Relaxed structures: ThIrSi3

The amount of Ga in strained ThIrSi3 was varied, by putting it in place of one Si atom (5-fold site) in cells of 45, 25 and 10 atoms. In each cell the atoms and the lattice normal to the strained plane relaxed.

Ga substituting for Si (5-fold site) in ThIrSi3 (I4mm), under -2% of biaxial strain in the (001) plane (on the ordered crystal's own axes), 3.7% Ga, relaxed in r2SCAN:
{"group": "I4mm", "cell": {"a": 12.456, "c": 9.96}, "sites": [["Ga", "2a", 0, 0, 0.2576], ["Ir", "2a", 0, 0, 0.0091], ["Ir", "8c", 0.1676, 0.1676, 0.5152], ["Ir", "8d", 0, 0.3337, 0.014], ["Si", "4b", 0, 0.5, 0.4007], ["Si", "8c", 0.1666, 0.1666, 0.7541], ["Si", "8d", 0, 0.1669, 0.9002], ["Si", "8d", 0, 0.1733, 0.4036], ["Si", "8d", 0, 0.3346, 0.2532], ["Si", "16e", 0.1665, 0.333, 0.9006], ["Th", "2a", 0, 0, 0.6669], ["Th", "8c", 0.1669, 0.1669, 0.1691], ["Th", "8d", 0, 0.333, 0.6693]]}

Ga substituting for Si (5-fold site) in ThIrSi3 (I4mm), under -2% of biaxial strain in the (001) plane (on the ordered crystal's own axes), 6.67% Ga, relaxed in r2SCAN:
{"group": "I4", "cell": {"a": 9.284, "c": 9.983}, "sites": [["Ga", "2a", 0, 0, 0.0096], ["Ir", "2a", 0, 0, 0.2581], ["Ir", "8c", 0.1006, 0.6983, 0.7515], ["Si", "4b", 0, 0.5, 0.3664], ["Si", "8c", 0.0989, 0.7004, 0.5135], ["Si", "8c", 0.0999, 0.2002, 0.3668], ["Si", "8c", 0.1035, 0.207, 0.8637], ["Th", "2a", 0, 0, 0.5989], ["Th", "8c", 0.1, 0.7001, 0.0971]]}
